Relaxed structures: Ca2Ir4Ga3Al

In Ca2Ir4Ga3Al, one Ga atom in 12 (4-fold site) was replaced by Zn or In. All runs used one cell of 40 atoms, in which the atoms and the lattice relaxed.

Ca2Ir4Ga3Al (P-4m2), relaxed in HSE06:
{"group": "P-4m2", "cell": {"a": 4.238, "c": 10.121}, "sites": [["Al", "1d", 0, 0, 0.5], ["Ca", "2g", 0, 0.5, 0.7638], ["Ga", "1c", 0.5, 0.5, 0.5], ["Ga", "2g", 0, 0.5, 0.1265], ["Ir", "1a", 0, 0, 0], ["Ir", "1b", 0.5, 0.5, 0], ["Ir", "2g", 0, 0.5, 0.372]]}

Zn substituting for Ga (4-fold site) in Ca2Ir4Ga3Al (P-4m2), 1 in 12, relaxed in r2SCAN:
{"group": "I-4m2", "cell": {"a": 8.39, "c": 20.54}, "sites": [["Al", "8h", 0.2481, 0.2519, 0.25], ["Ca", "8i", 0, 0.2485, 0.6198], ["Ca", "8i", 0, 0.2509, 0.1198], ["Ga", "2d", 0, 0.5, 0.75], ["Ga", "4e", 0, 0, 0.2509], ["Ga", "8i", 0, 0.2498, 0.9352], ["Ga", "8i", 0, 0.25, 0.436], ["Ir", "2a", 0, 0, 0], ["Ir", "2b", 0, 0, 0.5], ["Ir", "4f", 0, 0.5, 0.5004], ["Ir", "8g", 0.2496, 0.2496, 0], ["Ir", "8i", 0, 0.2481, 0.3159], ["Ir", "8i", 0, 0.2494, 0.8145], ["Zn", "2c", 0, 0.5, 0.25]]}

Zn substituting for Ga (4-fold site) in Ca2Ir4Ga3Al (P-4m2), 1 in 12, relaxed in PBEsol:
{"group": "I-4m2", "cell": {"a": 8.281, "c": 20.771}, "sites": [["Al", "8h", 0.2479, 0.2521, 0.75], ["Ca", "8i", 0, 0.2486, 0.1203], ["Ca", "8i", 0, 0.2511, 0.6205], ["Ga", "2c", 0, 0.5, 0.25], ["Ga", "4e", 0, 0, 0.249], ["Ga", "8i", 0, 0.2497, 0.434], ["Ga", "8i", 0, 0.2501, 0.9351], ["Ir", "2a", 0, 0, 0], ["Ir", "2b", 0, 0, 0.5], ["Ir", "4f", 0, 0.5, 0.0005], ["Ir", "8g", 0.2494, 0.2494, 0.5], ["Ir", "8i", 0, 0.2485, 0.8169], ["Ir", "8i", 0, 0.2491, 0.3154], ["Zn", "2d", 0, 0.5, 0.75]]}

Zn substituting for Ga (4-fold site) in Ca2Ir4Ga3Al (P-4m2), 1 in 12, relaxed in HSE06:
{"group": "I-4m2", "cell": {"a": 8.442, "c": 20.376}, "sites": [["Al", "8h", 0.2482, 0.2518, 0.25], ["Ca", "8i", 0, 0.2486, 0.6189], ["Ca", "8i", 0, 0.2508, 0.1189], ["Ga", "2d", 0, 0.5, 0.75], ["Ga", "4e", 0, 0, 0.2505], ["Ga", "8i", 0, 0.2498, 0.9361], ["Ga", "8i", 0, 0.25, 0.4368], ["Ir", "2a", 0, 0, 0], ["Ir", "2b", 0, 0, 0.5], ["Ir", "4f", 0, 0.5, 0.5003], ["Ir", "8g", 0.2497, 0.2497, 0], ["Ir", "8i", 0, 0.247, 0.3153], ["Ir", "8i", 0, 0.2497, 0.8139], ["Zn", "2c", 0, 0.5, 0.25]]}

In substituting for Ga (4-fold site) in Ca2Ir4Ga3Al (P-4m2), 1 in 12, relaxed in r2SCAN:
{"group": "I-4m2", "cell": {"a": 8.453, "c": 20.488}, "sites": [["Al", "8h", 0.2494, 0.2506, 0.25], ["Ca", "8i", 0, 0.2505, 0.6173], ["Ca", "8i", 0, 0.2511, 0.1182], ["Ga", "2c", 0, 0.5, 0.25], ["Ga", "4e", 0, 0, 0.256], ["Ga", "8i", 0, 0.2494, 0.9367], ["Ga", "8i", 0, 0.2501, 0.4366], ["In", "2d", 0, 0.5, 0.75], ["Ir", "2a", 0, 0, 0], ["Ir", "2b", 0, 0, 0.5], ["Ir", "4f", 0, 0.5, 0.5003], ["Ir", "8g", 0.2498, 0.2498, 0.5], ["Ir", "8i", 0, 0.2325, 0.8161], ["Ir", "8i", 0, 0.2531, 0.3157]]}

In substituting for Ga (4-fold site) in Ca2Ir4Ga3Al (P-4m2), 1 in 12, relaxed in PBEsol:
{"group": "I-4m2", "cell": {"a": 8.334, "c": 20.755}, "sites": [["Al", "8h", 0.2489, 0.2511, 0.75], ["Ca", "8i", 0, 0.251, 0.6186], ["Ca", "8i", 0, 0.2512, 0.1182], ["Ga", "2d", 0, 0.5, 0.75], ["Ga", "4e", 0, 0, 0.2432], ["Ga", "8i", 0, 0.2492, 0.4352], ["Ga", "8i", 0, 0.2501, 0.9357], ["In", "2c", 0, 0.5, 0.25], ["Ir", "2a", 0, 0, 0], ["Ir", "2b", 0, 0, 0.5], ["Ir", "4f", 0, 0.5, 0.0006], ["Ir", "8g", 0.2499, 0.2499, 0.5], ["Ir", "8i", 0, 0.2314, 0.3168], ["Ir", "8i", 0, 0.2543, 0.8171]]}

In substituting for Ga (4-fold site) in Ca2Ir4Ga3Al (P-4m2), 1 in 12, relaxed in HSE06:
{"group": "I-4m2", "cell": {"a": 8.515, "c": 20.261}, "sites": [["Al", "8h", 0.2499, 0.2501, 0.25], ["Ca", "8i", 0, 0.2507, 0.6161], ["Ca", "8i", 0, 0.2513, 0.1172], ["Ga", "2c", 0, 0.5, 0.25], ["Ga", "4e", 0, 0, 0.2567], ["Ga", "8i", 0, 0.2497, 0.9378], ["Ga", "8i", 0, 0.25, 0.4374], ["In", "2d", 0, 0.5, 0.75], ["Ir", "2a", 0, 0, 0], ["Ir", "2b", 0, 0, 0.5], ["Ir", "4f", 0, 0.5, 0.5002], ["Ir", "8g", 0.2496, 0.2496, 0.5], ["Ir", "8i", 0, 0.232, 0.8154], ["Ir", "8i", 0, 0.2532, 0.3148]]}
